Relaxed structures: CaPb2SnTe4

A uniaxial stress strained CaPb2SnTe4 along [001]. Positive strain is tensile. Indices refer to the conventional cell of the ordered crystal (P2/m). On the hexagonal axes of the simpler crystal in which Ca and Sn aren't told apart, [001] is of the type <10-10>. The atoms and the rest of the lattice relaxed, so that the only stress is the imposed one.

CaPb2SnTe4 (P2/m), relaxed in HSE06 (our DFT code):
{"group": "P2/m", "cell": {"a": 7.911, "b": 4.557, "c": 7.914, "beta": 109.46}, "sites": [["Ca", "1a", 0, 0, 0], ["Pb", "1e", 0.5, 0.5, 0], ["Pb", "1g", 0.5, 0, 0.5], ["Sn", "1f", 0, 0.5, 0.5], ["Te", "2m", 0.2421, 0, 0.7471], ["Te", "2n", 0.2421, 0.5, 0.2477]]}

CaPb2SnTe4 (P2/m), relaxed in WC (GPAW):
{"group": "P2/m", "cell": {"a": 7.813, "b": 4.5, "c": 7.823, "beta": 109.45}, "sites": [["Ca", "1a", 0, 0, 0], ["Pb", "1e", 0.5, 0.5, 0], ["Pb", "1g", 0.5, 0, 0.5], ["Sn", "1f", 0, 0.5, 0.5], ["Te", "2m", 0.2422, 0, 0.7469], ["Te", "2n", 0.2419, 0.5, 0.2478]]}

CaPb2SnTe4 (P2/m), relaxed in optPBE-vdW (VASP):
{"group": "P2/m", "cell": {"a": 8.0, "b": 4.607, "c": 8.001, "beta": 109.46}, "sites": [["Ca", "1a", 0, 0, 0], ["Pb", "1e", 0.5, 0.5, 0], ["Pb", "1g", 0.5, 0, 0.5], ["Sn", "1f", 0, 0.5, 0.5], ["Te", "2m", 0.2418, 0, 0.7487], ["Te", "2n", 0.2403, 0.5, 0.2453]]}

CaPb2SnTe4 (P2/m), -1.2% uniaxial strain along [001], relaxed in HSE06 (our DFT code):
{"group": "P2/m", "cell": {"a": 7.818, "b": 4.568, "c": 7.952, "beta": 109.47}, "sites": [["Ca", "1a", 0, 0, 0], ["Pb", "1f", 0, 0.5, 0.5], ["Pb", "1g", 0.5, 0, 0.5], ["Sn", "1e", 0.5, 0.5, 0], ["Te", "2m", 0.2526, 0, 0.7579], ["Te", "2n", 0.2477, 0.5, 0.2422]]}

CaPb2SnTe4 (P2/m), -1.2% uniaxial strain along [001], relaxed in PBEsol (our DFT code):
{"group": "P2/m", "cell": {"a": 7.733, "b": 4.513, "c": 7.863, "beta": 109.48}, "sites": [["Ca", "1a", 0, 0, 0], ["Pb", "1f", 0, 0.5, 0.5], ["Pb", "1g", 0.5, 0, 0.5], ["Sn", "1e", 0.5, 0.5, 0], ["Te", "2m", 0.2527, 0, 0.7583], ["Te", "2n", 0.2473, 0.5, 0.2415]]}

CaPb2SnTe4 (P2/m), -1.2% uniaxial strain along [001], relaxed in r2SCAN (our DFT code):
{"group": "P2/m", "cell": {"a": 7.834, "b": 4.576, "c": 7.968, "beta": 109.46}, "sites": [["Ca", "1a", 0, 0, 0], ["Pb", "1f", 0, 0.5, 0.5], ["Pb", "1g", 0.5, 0, 0.5], ["Sn", "1e", 0.5, 0.5, 0], ["Te", "2m", 0.2524, 0, 0.7582], ["Te", "2n", 0.2472, 0.5, 0.2416]]}

CaPb2SnTe4 (P2/m), -1.2% uniaxial strain along [001], relaxed in WC (GPAW):
{"group": "P2/m", "cell": {"a": 7.729, "b": 4.511, "c": 7.859, "beta": 109.49}, "sites": [["Ca", "1a", 0, 0, 0], ["Pb", "1f", 0, 0.5, 0.5], ["Pb", "1g", 0.5, 0, 0.5], ["Sn", "1e", 0.5, 0.5, 0], ["Te", "2m", 0.2529, 0, 0.7579], ["Te", "2n", 0.2478, 0.5, 0.2421]]}

CaPb2SnTe4 (P2/m), -1.2% uniaxial strain along [001], relaxed in optPBE-vdW (VASP):
{"group": "P2/m", "cell": {"a": 7.905, "b": 4.618, "c": 8.042, "beta": 109.48}, "sites": [["Ca", "1a", 0, 0, 0], ["Pb", "1f", 0, 0.5, 0.5], ["Pb", "1g", 0.5, 0, 0.5], ["Sn", "1e", 0.5, 0.5, 0], ["Te", "2m", 0.2511, 0, 0.7582], ["Te", "2n", 0.2453, 0.5, 0.2405]]}

CaPb2SnTe4 (P2/m), +1.2% uniaxial strain along [001], relaxed in HSE06 (our DFT code):
{"group": "P2/m", "cell": {"a": 7.871, "b": 4.547, "c": 8.008, "beta": 109.47}, "sites": [["Ca", "1a", 0, 0, 0], ["Pb", "1e", 0.5, 0.5, 0], ["Pb", "1g", 0.5, 0, 0.5], ["Sn", "1f", 0, 0.5, 0.5], ["Te", "2m", 0.2422, 0, 0.7469], ["Te", "2n", 0.2419, 0.5, 0.2477]]}

CaPb2SnTe4 (P2/m), +1.2% uniaxial strain along [001], relaxed in PBEsol (our DFT code):
{"group": "P2/m", "cell": {"a": 7.773, "b": 4.492, "c": 7.921, "beta": 109.44}, "sites": [["Ca", "1a", 0, 0, 0], ["Pb", "1e", 0.5, 0.5, 0], ["Pb", "1g", 0.5, 0, 0.5], ["Sn", "1f", 0, 0.5, 0.5], ["Te", "2m", 0.2418, 0, 0.7468], ["Te", "2n", 0.2412, 0.5, 0.2474]]}

CaPb2SnTe4 (P2/m), +1.2% uniaxial strain along [001], relaxed in r2SCAN (our DFT code):
{"group": "P2/m", "cell": {"a": 7.887, "b": 4.555, "c": 8.024, "beta": 109.47}, "sites": [["Ca", "1a", 0, 0, 0], ["Pb", "1e", 0.5, 0.5, 0], ["Pb", "1g", 0.5, 0, 0.5], ["Sn", "1f", 0, 0.5, 0.5], ["Te", "2m", 0.2419, 0, 0.7471], ["Te", "2n", 0.2413, 0.5, 0.2472]]}

CaPb2SnTe4 (P2/m), +1.2% uniaxial strain along [001], relaxed in WC (GPAW):
{"group": "P2/m", "cell": {"a": 7.768, "b": 4.489, "c": 7.917, "beta": 109.44}, "sites": [["Ca", "1a", 0, 0, 0], ["Pb", "1e", 0.5, 0.5, 0], ["Pb", "1g", 0.5, 0, 0.5], ["Sn", "1f", 0, 0.5, 0.5], ["Te", "2m", 0.2422, 0, 0.7466], ["Te", "2n", 0.2418, 0.5, 0.2479]]}

CaPb2SnTe4 (P2/m), +1.2% uniaxial strain along [001], relaxed in optPBE-vdW (VASP):
{"group": "P2/m", "cell": {"a": 7.958, "b": 4.596, "c": 8.097, "beta": 109.47}, "sites": [["Ca", "1a", 0, 0, 0], ["Pb", "1e", 0.5, 0.5, 0], ["Pb", "1g", 0.5, 0, 0.5], ["Sn", "1f", 0, 0.5, 0.5], ["Te", "2m", 0.2418, 0, 0.7485], ["Te", "2n", 0.2402, 0.5, 0.2453]]}

CaPb2SnTe4 (P2/m), +2.4% uniaxial strain along [001], relaxed in HSE06 (our DFT code):
{"group": "P2/m", "cell": {"a": 7.833, "b": 4.537, "c": 8.103, "beta": 109.52}, "sites": [["Ca", "1a", 0, 0, 0], ["Pb", "1e", 0.5, 0.5, 0], ["Pb", "1g", 0.5, 0, 0.5], ["Sn", "1f", 0, 0.5, 0.5], ["Te", "2m", 0.2423, 0, 0.7467], ["Te", "2n", 0.2418, 0.5, 0.2477]]}

CaPb2SnTe4 (P2/m), +2.4% uniaxial strain along [001], relaxed in PBEsol (our DFT code):
{"group": "P2/m", "cell": {"a": 7.729, "b": 4.482, "c": 8.015, "beta": 109.47}, "sites": [["Ca", "1a", 0, 0, 0], ["Pb", "1e", 0.5, 0.5, 0], ["Pb", "1g", 0.5, 0, 0.5], ["Sn", "1f", 0, 0.5, 0.5], ["Te", "2m", 0.2418, 0, 0.7465], ["Te", "2n", 0.241, 0.5, 0.2475]]}

CaPb2SnTe4 (P2/m), +2.4% uniaxial strain along [001], relaxed in r2SCAN (our DFT code):
{"group": "P2/m", "cell": {"a": 7.849, "b": 4.545, "c": 8.12, "beta": 109.52}, "sites": [["Ca", "1a", 0, 0, 0], ["Pb", "1e", 0.5, 0.5, 0], ["Pb", "1g", 0.5, 0, 0.5], ["Sn", "1f", 0, 0.5, 0.5], ["Te", "2m", 0.242, 0, 0.7469], ["Te", "2n", 0.2412, 0.5, 0.2472]]}

CaPb2SnTe4 (P2/m), +2.4% uniaxial strain along [001], relaxed in WC (GPAW):
{"group": "P2/m", "cell": {"a": 7.723, "b": 4.48, "c": 8.011, "beta": 109.47}, "sites": [["Ca", "1a", 0, 0, 0], ["Pb", "1e", 0.5, 0.5, 0], ["Pb", "1g", 0.5, 0, 0.5], ["Sn", "1f", 0, 0.5, 0.5], ["Te", "2m", 0.2422, 0, 0.7463], ["Te", "2n", 0.2416, 0.5, 0.248]]}

CaPb2SnTe4 (P2/m), +2.4% uniaxial strain along [001], relaxed in optPBE-vdW (VASP):
{"group": "P2/m", "cell": {"a": 7.918, "b": 4.587, "c": 8.193, "beta": 109.51}, "sites": [["Ca", "1a", 0, 0, 0], ["Pb", "1e", 0.5, 0.5, 0], ["Pb", "1g", 0.5, 0, 0.5], ["Sn", "1f", 0, 0.5, 0.5], ["Te", "2m", 0.2419, 0, 0.7482], ["Te", "2n", 0.2401, 0.5, 0.2453]]}

CaPb2SnTe4 (P2/m), +2.4% uniaxial strain along [001], other dimensions held, relaxed in HSE06 (our DFT code):
{"group": "P2/m", "cell": {"a": 7.932, "b": 4.557, "c": 8.103, "beta": 109.89}, "sites": [["Ca", "1a", 0, 0, 0], ["Pb", "1e", 0.5, 0.5, 0], ["Pb", "1g", 0.5, 0, 0.5], ["Sn", "1f", 0, 0.5, 0.5], ["Te", "2m", 0.2428, 0, 0.7466], ["Te", "2n", 0.2418, 0.5, 0.2476]]}

CaPb2SnTe4 (P2/m), +2.4% uniaxial strain along [001], other dimensions held, relaxed in PBEsol (our DFT code):
{"group": "P2/m", "cell": {"a": 7.838, "b": 4.502, "c": 8.015, "beta": 109.88}, "sites": [["Ca", "1a", 0, 0, 0], ["Pb", "1e", 0.5, 0.5, 0], ["Pb", "1g", 0.5, 0, 0.5], ["Sn", "1f", 0, 0.5, 0.5], ["Te", "2m", 0.2424, 0, 0.7464], ["Te", "2n", 0.2411, 0.5, 0.2474]]}

CaPb2SnTe4 (P2/m), +2.4% uniaxial strain along [001], other dimensions held, relaxed in r2SCAN (our DFT code):
{"group": "P2/m", "cell": {"a": 7.948, "b": 4.565, "c": 8.12, "beta": 109.88}, "sites": [["Ca", "1a", 0, 0, 0], ["Pb", "1e", 0.5, 0.5, 0], ["Pb", "1g", 0.5, 0, 0.5], ["Sn", "1f", 0, 0.5, 0.5], ["Te", "2m", 0.2424, 0, 0.7468], ["Te", "2n", 0.2412, 0.5, 0.2471]]}

CaPb2SnTe4 (P2/m), +2.4% uniaxial strain along [001], other dimensions held, relaxed in WC (GPAW):
{"group": "P2/m", "cell": {"a": 7.834, "b": 4.5, "c": 8.011, "beta": 109.88}, "sites": [["Ca", "1a", 0, 0, 0], ["Pb", "1e", 0.5, 0.5, 0], ["Pb", "1g", 0.5, 0, 0.5], ["Sn", "1f", 0, 0.5, 0.5], ["Te", "2m", 0.2428, 0, 0.7462], ["Te", "2n", 0.2417, 0.5, 0.2479]]}

CaPb2SnTe4 (P2/m), +2.4% uniaxial strain along [001], other dimensions held, relaxed in optPBE-vdW (VASP):
{"group": "P2/m", "cell": {"a": 8.021, "b": 4.607, "c": 8.193, "beta": 109.89}, "sites": [["Ca", "1a", 0, 0, 0], ["Pb", "1e", 0.5, 0.5, 0], ["Pb", "1g", 0.5, 0, 0.5], ["Sn", "1f", 0, 0.5, 0.5], ["Te", "2m", 0.2423, 0, 0.7482], ["Te", "2n", 0.2402, 0.5, 0.2452]]}
